Relaxed structures: MgLa2GeO6

In MgLa2GeO6, one Ge atom in 4 was replaced by Al, Si or In. All runs used one cell of 40 atoms, in which the atoms and the lattice relaxed.

MgLa2GeO6 (R-3), relaxed in r2SCAN+D3(BJ)-ATM:
{"group": "R-3", "cell": {"a": 5.507, "c": 13.301}, "sites": [["Ge", "3a", 0, 0, 0], ["La", "6c", 0, 0, 0.2495], ["Mg", "3b", 0, 0, 0.5], ["O", "18f", 0.0144, 0.5643, 0.7477]]}

Al substituting for Ge in MgLa2GeO6 (R-3), 1 in 4, spin-polarized, relaxed in r2SCAN:
{"group": "R-3", "cell": {"a": 11.05, "c": 13.287}, "sites": [["Al", "3b", 0, 0, 0.5], ["Ge", "9d", 0, 0.5, 0.5], ["La", "6c", 0, 0, 0.2534], ["La", "18f", 0.0039, 0.5035, 0.2498], ["Mg", "3a", 0, 0, 0], ["Mg", "9e", 0, 0.5, 0], ["O", "18f", 0.0076, 0.7239, 0.7525], ["O", "18f", 0.0078, 0.2244, 0.7522], ["O", "18f", 0.0525, 0.1608, 0.4187], ["O", "18f", 0.0567, 0.8823, 0.9141]]}

Al substituting for Ge in MgLa2GeO6 (R-3), 1 in 4, spin-polarized, relaxed in PBEsol:
{"group": "R-3", "cell": {"a": 11.027, "c": 13.209}, "sites": [["Al", "3b", 0, 0, 0.5], ["Ge", "9d", 0, 0.5, 0.5], ["La", "6c", 0, 0, 0.2539], ["La", "18f", 0.004, 0.5037, 0.2499], ["Mg", "3a", 0, 0, 0], ["Mg", "9e", 0, 0.5, 0], ["O", "18f", 0.0071, 0.7214, 0.7524], ["O", "18f", 0.008, 0.2223, 0.7514], ["O", "18f", 0.0505, 0.1608, 0.4185], ["O", "18f", 0.0547, 0.8805, 0.9144]]}

Al substituting for Ge in MgLa2GeO6 (R-3), 1 in 4, spin-polarized, relaxed in r2SCAN+D3(BJ)-ATM:
{"group": "R-3", "cell": {"a": 11.019, "c": 13.257}, "sites": [["Al", "3b", 0, 0, 0.5], ["Ge", "9d", 0, 0.5, 0.5], ["La", "6c", 0, 0, 0.2533], ["La", "18f", 0.0038, 0.5034, 0.2497], ["Mg", "3a", 0, 0, 0], ["Mg", "9e", 0, 0.5, 0], ["O", "18f", 0.0075, 0.7244, 0.7524], ["O", "18f", 0.0076, 0.2247, 0.7522], ["O", "18f", 0.0531, 0.1609, 0.4187], ["O", "18f", 0.0571, 0.8829, 0.9141]]}

Si substituting for Ge in MgLa2GeO6 (R-3), 1 in 4, relaxed in r2SCAN:
{"group": "R-3", "cell": {"a": 10.98, "c": 13.293}, "sites": [["Ge", "9d", 0, 0.5, 0.5], ["La", "6c", 0, 0, 0.2498], ["La", "18f", 0.0047, 0.5022, 0.2506], ["Mg", "3a", 0, 0, 0], ["Mg", "9e", 0, 0.5, 0], ["O", "18f", 0.003, 0.2249, 0.7557], ["O", "18f", 0.0107, 0.7289, 0.7478], ["O", "18f", 0.0543, 0.8806, 0.9135], ["O", "18f", 0.057, 0.1542, 0.4221], ["Si", "3b", 0, 0, 0.5]]}

Si substituting for Ge in MgLa2GeO6 (R-3), 1 in 4, relaxed in PBEsol:
{"group": "R-3", "cell": {"a": 10.957, "c": 13.223}, "sites": [["Ge", "9d", 0, 0.5, 0.5], ["La", "6c", 0, 0, 0.2493], ["La", "18f", 0.0057, 0.5025, 0.2509], ["Mg", "3a", 0, 0, 0], ["Mg", "9e", 0, 0.5, 0], ["O", "18f", 0.0022, 0.2224, 0.756], ["O", "18f", 0.0114, 0.7271, 0.7465], ["O", "18f", 0.0509, 0.8776, 0.9136], ["O", "18f", 0.0563, 0.1545, 0.4218], ["Si", "3b", 0, 0, 0.5]]}

Si substituting for Ge in MgLa2GeO6 (R-3), 1 in 4, relaxed in r2SCAN+D3(BJ)-ATM:
{"group": "R-3", "cell": {"a": 10.953, "c": 13.26}, "sites": [["Ge", "9d", 0, 0.5, 0.5], ["La", "6c", 0, 0, 0.2498], ["La", "18f", 0.0047, 0.5022, 0.2505], ["Mg", "3a", 0, 0, 0], ["Mg", "9e", 0, 0.5, 0], ["O", "18f", 0.0028, 0.2252, 0.7557], ["O", "18f", 0.0105, 0.7292, 0.7478], ["O", "18f", 0.0546, 0.881, 0.9136], ["O", "18f", 0.0575, 0.1543, 0.422], ["Si", "3b", 0, 0, 0.5]]}

Si substituting for Ge in MgLa2GeO6 (R-3), 1 in 4, relaxed in HSE06:
{"group": "R-3", "cell": {"a": 10.967, "c": 13.253}, "sites": [["Ge", "9d", 0, 0.5, 0.5], ["La", "6c", 0, 0, 0.2497], ["La", "18f", 0.0051, 0.5022, 0.2509], ["Mg", "3a", 0, 0, 0], ["Mg", "9e", 0, 0.5, 0], ["O", "18f", 0.0033, 0.2234, 0.7558], ["O", "18f", 0.0113, 0.7276, 0.7475], ["O", "18f", 0.0527, 0.8786, 0.9134], ["O", "18f", 0.0554, 0.1539, 0.4221], ["Si", "3b", 0, 0, 0.5]]}

In substituting for Ge in MgLa2GeO6 (R-3), 1 in 4, spin-polarized, relaxed in r2SCAN:
{"group": "R-3", "cell": {"a": 11.167, "c": 13.463}, "sites": [["Ge", "9d", 0, 0.5, 0.5], ["In", "3b", 0, 0, 0.5], ["La", "6c", 0, 0, 0.2543], ["La", "18f", 0.0082, 0.5039, 0.7502], ["Mg", "3a", 0, 0, 0], ["Mg", "9e", 0, 0.5, 0], ["O", "18f", 0, 0.7181, 0.7628], ["O", "18f", 0.0164, 0.226, 0.7462], ["O", "18f", 0.0384, 0.1698, 0.4111], ["O", "18f", 0.0676, 0.8927, 0.9154]]}

In substituting for Ge in MgLa2GeO6 (R-3), 1 in 4, spin-polarized, relaxed in PBEsol:
{"group": "R-3", "cell": {"a": 11.142, "c": 13.394}, "sites": [["Ge", "9d", 0, 0.5, 0.5], ["In", "3b", 0, 0, 0.5], ["La", "6c", 0, 0, 0.256], ["La", "18f", 0.0088, 0.5043, 0.7502], ["Mg", "3a", 0, 0, 0], ["Mg", "9e", 0, 0.5, 0], ["O", "18f", 0.0014, 0.2845, 0.2364], ["O", "18f", 0.0166, 0.2243, 0.7453], ["O", "18f", 0.0357, 0.1692, 0.4103], ["O", "18f", 0.0667, 0.8917, 0.9161]]}

In substituting for Ge in MgLa2GeO6 (R-3), 1 in 4, spin-polarized, relaxed in r2SCAN+D3(BJ)-ATM:
{"group": "R-3", "cell": {"a": 11.141, "c": 13.425}, "sites": [["Ge", "9d", 0, 0.5, 0.5], ["In", "3b", 0, 0, 0.5], ["La", "6c", 0, 0, 0.2541], ["La", "18f", 0.0083, 0.5041, 0.7502], ["Mg", "3a", 0, 0, 0], ["Mg", "9e", 0, 0.5, 0], ["O", "18f", 0.0001, 0.2816, 0.2373], ["O", "18f", 0.0163, 0.2263, 0.746], ["O", "18f", 0.0386, 0.1699, 0.4112], ["O", "18f", 0.0679, 0.8933, 0.9153]]}
